Relaxed structures: Si4C3Ge

In Si4C3Ge, one Ge atom in 4 was replaced by P, As or Sb. All runs used one cell of 32 atoms, in which the atoms and the lattice relaxed.

Sb substituting for Ge in Si4C3Ge (Amm2), 1 in 4, relaxed in r2SCAN:
{"group": "Imm2", "cell": {"a": 6.71, "b": 12.737, "c": 9.544}, "sites": [["C", "2a", 0, 0, 0.9992], ["C", "2b", 0, 0.5, 0.0116], ["C", "4d", 0, 0.2521, 0.9974], ["C", "8e", 0.245, 0.1264, 0.7523], ["C", "8e", 0.247, 0.1276, 0.2482], ["Ge", "2b", 0, 0.5, 0.4824], ["Ge", "4d", 0, 0.2609, 0.4964], ["Sb", "2a", 0, 0, 0.4833], ["Si", "4c", 0.1899, 0.5, 0.8507], ["Si", "4c", 0.2169, 0, 0.8613], ["Si", "4d", 0, 0.1269, 0.1233], ["Si", "4d", 0, 0.134, 0.6593], ["Si", "4d", 0, 0.3753, 0.1263], ["Si", "4d", 0, 0.3882, 0.666], ["Si", "8e", 0.2253, 0.2511, 0.865]]}

Sb substituting for Ge in Si4C3Ge (Amm2), 1 in 4, relaxed in PBEsol:
{"group": "Imm2", "cell": {"a": 6.738, "b": 12.551, "c": 9.548}, "sites": [["C", "2a", 0, 0, 0.9994], ["C", "2b", 0, 0.5, 0.0104], ["C", "4d", 0, 0.2516, 0.9985], ["C", "8e", 0.2453, 0.1264, 0.2489], ["C", "8e", 0.2455, 0.1272, 0.7494], ["Ge", "2b", 0, 0.5, 0.4735], ["Ge", "4d", 0, 0.2707, 0.4926], ["Sb", "2a", 0, 0, 0.4883], ["Si", "4c", 0.1954, 0.5, 0.8561], ["Si", "4c", 0.2095, 0, 0.8569], ["Si", "4d", 0, 0.1258, 0.1247], ["Si", "4d", 0, 0.1409, 0.6589], ["Si", "4d", 0, 0.3743, 0.1275], ["Si", "4d", 0, 0.3948, 0.6728], ["Si", "8e", 0.2223, 0.251, 0.8649]]}
